Relaxed structures: GaPSe3Te

In GaPSe3Te, one Ga atom in 6 was replaced by Al or Si. All runs used one cell of 36 atoms, in which the atoms and the lattice relaxed.

GaPSe3Te (P1), relaxed in r2SCAN (VASP):
36
Lattice="-3.0284 8.9676 -4.7522 2.8792 9.3481 4.778 11.8476 0.0055 0.0032" pbc="T T T"
Te 1.382 10.78 -3.63
Te 7.306 10.783 -3.629
Se -1.613 7.428 -3.509
Se 4.31 7.43 -3.508
P 2.962 6.103 -2.346
P 8.886 6.106 -2.345
P 2.912 12.209 -2.338
P 8.836 12.211 -2.336
Se 4.248 4.719 -1.182
Se 10.172 4.722 -1.181
Se 1.609 7.449 -1.193
Se 7.533 7.452 -1.191
Se 4.198 10.824 -1.174
Se 10.122 10.827 -1.172
Se 1.559 13.554 -1.184
Se 7.483 13.557 -1.183
Ga -0.045 6.103 0
Ga 5.879 6.105 0.001
Ga -0.094 12.208 0.008
Ga 5.829 12.211 0.01
Te 4.361 7.918 1.13
Te 10.284 7.92 1.132
Te 4.311 14.023 1.139
Te 10.235 14.026 1.14
Se 1.365 4.565 1.251
Se 7.289 4.568 1.253
Se 1.315 10.67 1.26
Se 7.239 10.673 1.262
P 5.891 9.346 2.423
P 11.815 9.349 2.425
Se 7.177 7.962 3.587
Se 13.101 7.965 3.589
Se 4.538 10.692 3.576
Se 10.462 10.695 3.578
Ga 2.884 9.345 4.769
Ga 8.808 9.348 4.771

Al substituting for Ga in GaPSe3Te (P1), 1 in 6, relaxed in r2SCAN (VASP):
36
Lattice="-3.0302 8.9714 -4.7451 2.8865 9.3558 4.7741 11.8627 0.0092 0.0051" pbc="T T T"
Te 1.398 10.784 -3.615
Te 7.334 10.786 -3.64
Se -1.62 7.43 -3.525
Se 4.314 7.434 -3.496
P 2.963 6.106 -2.337
P 8.895 6.11 -2.346
P 2.92 12.219 -2.327
P 8.846 12.224 -2.337
Se 4.26 4.727 -1.179
Se 10.186 4.734 -1.182
Se 1.61 7.456 -1.189
Se 7.542 7.456 -1.196
Se 4.208 10.835 -1.169
Se 10.14 10.84 -1.177
Se 1.562 13.563 -1.178
Se 7.501 13.57 -1.172
Ga -0.046 6.107 0.002
Ga 5.894 6.11 0.004
Ga -0.094 12.212 0.008
Ga 5.843 12.221 0.012
Te 4.379 7.921 1.136
Te 10.3 7.93 1.133
Te 4.329 14.03 1.144
Te 10.254 14.033 1.144
Se 1.368 4.576 1.255
Se 7.3 4.573 1.258
Se 1.319 10.678 1.266
Se 7.248 10.683 1.268
P 5.901 9.356 2.43
P 11.825 9.362 2.427
Se 7.19 7.97 3.585
Se 13.122 7.99 3.608
Se 4.528 10.691 3.59
Se 10.467 10.709 3.57
Al 2.903 9.335 4.749
Ga 8.823 9.356 4.77

Al substituting for Ga in GaPSe3Te (P1), 1 in 6, relaxed in PBEsol (VASP):
36
Lattice="-2.9056 8.6433 -4.8418 2.682 8.9685 4.8407 11.316 -0.047 -0.063" pbc="T T T"
Te 6.837 10.414 -3.884
Te 1.179 10.44 -3.831
Se -1.438 7.207 -3.543
Se 4.224 7.186 -3.548
P 8.501 5.82 -2.466
P 8.428 11.691 -2.465
P 2.844 5.846 -2.42
P 2.771 11.723 -2.424
Se 9.665 4.348 -1.253
Se 9.595 10.214 -1.258
Se 4.015 4.371 -1.218
Se 1.543 7.213 -1.197
Se 7.199 7.19 -1.246
Se 3.938 10.246 -1.219
Se 1.463 13.084 -1.202
Se 7.132 13.057 -1.233
Ga 11.223 5.791 -0.06
Ga 11.148 11.658 -0.063
Al 11.085 17.519 -0.074
Ga 5.57 5.82 -0.029
Ga 5.498 11.687 -0.027
Ga 5.422 17.555 -0.022
Te 4.008 7.675 1
Te 9.662 7.652 0.961
Te 3.933 13.54 1.002
Te 9.581 13.514 0.963
Se 1.394 4.444 1.32
Se 7.053 4.423 1.29
Se 1.315 10.311 1.325
Se 6.978 10.288 1.295
P 5.598 8.949 2.425
P 11.251 8.922 2.39
Se 12.413 7.447 3.616
Se 6.764 7.471 3.63
Se 4.278 10.309 3.646
Se 9.943 10.291 3.6

Si substituting for Ga in GaPSe3Te (P1), 1 in 6, relaxed in r2SCAN (VASP):
36
Lattice="-3.043 8.975 -4.7093 2.8969 9.3599 4.7407 11.8774 0.0075 0.0252" pbc="T T T"
Si -3.016 8.957 -4.682
Te 7.361 10.714 -3.648
Te 1.368 10.757 -3.579
Se 4.322 7.419 -3.517
Se -1.623 7.54 -3.514
P 2.967 6.098 -2.344
P 8.871 6.137 -2.293
P 2.914 12.216 -2.332
P 8.898 12.218 -2.288
Se 4.261 4.716 -1.185
Se 10.233 4.768 -1.174
Se 1.621 7.461 -1.189
Se 4.209 10.819 -1.181
Se 1.559 13.572 -1.186
Se 7.459 13.553 -1.209
Se 7.519 7.497 -1.145
Se 10.148 10.835 -1.064
Ga -0.012 6.113 0.019
Ga 5.875 6.111 0
Ga -0.063 12.219 0.029
Ga 5.825 12.212 0.001
Te 4.332 7.916 1.101
Te 4.309 14.017 1.134
Te 10.267 14.03 1.144
Se 1.419 4.569 1.242
Se 7.306 4.571 1.216
Te 10.341 7.902 1.178
Se 1.377 10.707 1.256
Se 7.217 10.712 1.322
P 5.885 9.312 2.417
P 11.862 9.416 2.441
Se 10.457 10.756 3.548
Se 7.193 7.954 3.577
Se 4.444 10.656 3.633
Se 13.248 8.033 3.741
Ga 8.842 9.361 4.726

Si substituting for Ga in GaPSe3Te (P1), 1 in 6, relaxed in PBEsol (VASP):
36
Lattice="-2.9349 8.6228 -4.8041 2.7061 8.9424 4.7973 11.3567 -0.0505 -0.0203" pbc="T T T"
Si 8.432 8.547 -4.772
Te 6.885 10.323 -3.844
Te 1.161 10.358 -3.767
Se 4.234 7.117 -3.577
Se -1.456 7.258 -3.562
P 2.835 5.816 -2.417
P 8.486 5.834 -2.387
P 2.769 11.682 -2.419
P 8.486 11.68 -2.388
Se 4.015 4.351 -1.206
Se 9.731 4.381 -1.209
Se 1.531 7.218 -1.226
Se 7.185 7.227 -1.191
Se 3.942 10.193 -1.225
Se 7.089 13.038 -1.25
Se 1.455 13.059 -1.215
Se 9.608 10.19 -1.127
Ga -0.051 5.839 0.023
Ga 5.581 5.794 -0.027
Ga 5.497 11.639 -0.042
Ga -0.132 11.669 0.015
Ga 5.446 17.499 -0.035
Te 3.974 7.61 0.985
Te 9.727 7.601 1.04
Te 9.629 13.439 1.005
Te 3.92 13.457 1.01
Se 7.093 4.381 1.24
Se 1.464 4.447 1.321
Se 1.392 10.292 1.299
Se 6.958 10.258 1.326
P 5.585 8.876 2.409
P 11.319 8.955 2.416
Se 6.782 7.43 3.616
Se 9.95 10.314 3.57
Se 4.204 10.249 3.677
Se 12.564 7.496 3.751
